Relaxed structures: CdF2

Hydrostatic pressure was applied to CdF2. The atoms and the lattice relaxed at each pressure.

CdF2 (Fm-3m), relaxed in r2SCAN (GPAW):
{"group": "Fm-3m", "cell": {"a": 5.382}, "sites": [["Cd", "4a", 0, 0, 0], ["F", "8c", 0.25, 0.25, 0.25]]}

CdF2 (Fm-3m), at 3 GPa, relaxed in PBEsol (VASP):
{"group": "Fm-3m", "cell": {"a": 5.35}, "sites": [["Cd", "4a", 0, 0, 0], ["F", "8c", 0.25, 0.25, 0.25]]}

CdF2 (Fm-3m), at 3 GPa, relaxed in WC (Quantum ESPRESSO):
{"group": "Fm-3m", "cell": {"a": 5.349}, "sites": [["Cd", "4a", 0, 0, 0], ["F", "8c", 0.25, 0.25, 0.25]]}

CdF2 (Fm-3m), at 3 GPa, relaxed in r2SCAN (GPAW):
{"group": "Fm-3m", "cell": {"a": 5.338}, "sites": [["Cd", "4a", 0, 0, 0], ["F", "8c", 0.25, 0.25, 0.25]]}

CdF2 (Fm-3m), at 6 GPa, relaxed in PBEsol (VASP):
{"group": "Fm-3m", "cell": {"a": 5.309}, "sites": [["Cd", "4a", 0, 0, 0], ["F", "8c", 0.25, 0.25, 0.25]]}

CdF2 (Fm-3m), at 6 GPa, relaxed in WC (Quantum ESPRESSO):
{"group": "Fm-3m", "cell": {"a": 5.308}, "sites": [["Cd", "4a", 0, 0, 0], ["F", "8c", 0.25, 0.25, 0.25]]}

CdF2 (Fm-3m), at 6 GPa, relaxed in r2SCAN (GPAW):
{"group": "Fm-3m", "cell": {"a": 5.299}, "sites": [["Cd", "4a", 0, 0, 0], ["F", "8c", 0.25, 0.25, 0.25]]}

CdF2 (Fm-3m), at 9 GPa, relaxed in PBEsol (VASP):
{"group": "Fm-3m", "cell": {"a": 5.273}, "sites": [["Cd", "4a", 0, 0, 0], ["F", "8c", 0.25, 0.25, 0.25]]}

CdF2 (Fm-3m), at 9 GPa, relaxed in WC (Quantum ESPRESSO):
{"group": "Fm-3m", "cell": {"a": 5.271}, "sites": [["Cd", "4a", 0, 0, 0], ["F", "8c", 0.25, 0.25, 0.25]]}

CdF2 (Fm-3m), at 9 GPa, relaxed in r2SCAN (GPAW):
{"group": "Fm-3m", "cell": {"a": 5.264}, "sites": [["Cd", "4a", 0, 0, 0], ["F", "8c", 0.25, 0.25, 0.25]]}

CdF2 (Fm-3m), at 12 GPa, relaxed in PBEsol (VASP):
{"group": "Fm-3m", "cell": {"a": 5.24}, "sites": [["Cd", "4a", 0, 0, 0], ["F", "8c", 0.25, 0.25, 0.25]]}

CdF2 (Fm-3m), at 12 GPa, relaxed in WC (Quantum ESPRESSO):
{"group": "Fm-3m", "cell": {"a": 5.238}, "sites": [["Cd", "4a", 0, 0, 0], ["F", "8c", 0.25, 0.25, 0.25]]}

CdF2 (Fm-3m), at 12 GPa, relaxed in r2SCAN (GPAW):
{"group": "Fm-3m", "cell": {"a": 5.232}, "sites": [["Cd", "4a", 0, 0, 0], ["F", "8c", 0.25, 0.25, 0.25]]}
